Relaxed structures: CaCl2

Films of CaCl2 with (111) faces were cut to different thicknesses. Each has the bulk's composition, and bare surfaces. The in-plane lattice was held at the bulk's, and all atoms relaxed.

The (111) surface of CaCl2 (Fm-3m), 3.8 Å film, relaxed in r2SCAN (VASP):
3
Lattice="4.7388 0 0 -2.3694 4.1039 0 0 0 14.9118" pbc="T T F"
Cl 0 0 6.371
Ca 0 2.736 7.456
Cl 2.369 1.368 8.54

The (111) surface of CaCl2 (Fm-3m), 3.8 Å film, relaxed in PBEsol (Quantum ESPRESSO):
3
Lattice="4.6839 0 0 -2.3419 4.0563 0 0 0 14.9118" pbc="T T F"
Cl 0 0 6.398
Ca 0 2.704 7.456
Cl 2.342 1.352 8.514

The (111) surface of CaCl2 (Fm-3m), 7.6 Å film, relaxed in r2SCAN (VASP):
6
Lattice="4.7388 0 0 -2.3694 4.1039 0 0 0 18.7355" pbc="T T F"
Cl 0 0 6.355
Ca 0 2.736 7.461
Cl 2.369 1.368 8.402
Cl 0 2.736 10.333
Ca 2.369 1.368 11.274
Cl 0 0 12.38

The (111) surface of CaCl2 (Fm-3m), 11.5 Å film, relaxed in r2SCAN (VASP):
9
Lattice="4.7388 0 0 -2.3694 4.1039 0 0 0 22.5591" pbc="T T F"
Cl 0 0 6.328
Ca 0 2.736 7.434
Cl 2.369 1.368 8.38
Cl 0 2.736 10.313
Ca 2.369 1.368 11.28
Cl 0 0 12.247
Cl 2.369 1.368 14.18
Ca 0 0 15.125
Cl 0 2.736 16.231

The (111) surface of CaCl2 (Fm-3m), 11.5 Å film, relaxed in PBEsol (Quantum ESPRESSO):
9
Lattice="4.6839 0 0 -2.3419 4.0563 0 0 0 22.5591" pbc="T T F"
Cl 0 0 6.411
Ca 0 2.704 7.492
Cl 2.342 1.352 8.419
Cl 0 2.704 10.328
Ca 2.342 1.352 11.28
Cl 0 0 12.231
Cl 2.342 1.352 14.14
Ca 0 0 15.067
Cl 0 2.704 16.148

The (111) surface of CaCl2 (Fm-3m), 15.3 Å film, relaxed in r2SCAN (VASP):
12
Lattice="4.7388 0 0 -2.3694 4.1039 0 0 0 26.3828" pbc="T T F"
Cl 0 0 6.294
Ca 0 2.736 7.401
Cl 2.369 1.368 8.346
Cl 0 2.736 10.281
Ca 2.369 1.368 11.248
Cl 0 0 12.222
Cl 2.369 1.368 14.161
Ca 0 0 15.135
Cl 0 2.736 16.101
Cl 0 0 18.036
Ca 0 2.736 18.982
Cl 2.369 1.368 20.088

The (111) surface of CaCl2 (Fm-3m), 15.3 Å film, relaxed in PBEsol (Quantum ESPRESSO):
12
Lattice="4.6839 0 0 -2.3419 4.0563 0 0 0 26.3828" pbc="T T F"
Cl 0 0 6.412
Ca 0 2.704 7.494
Cl 2.342 1.352 8.42
Cl 0 2.704 10.327
Ca 2.342 1.352 11.277
Cl 0 0 12.235
Cl 2.342 1.352 14.148
Ca 0 0 15.105
Cl 0 2.704 16.055
Cl 0 0 17.963
Ca 0 2.704 18.889
Cl 2.342 1.352 19.971
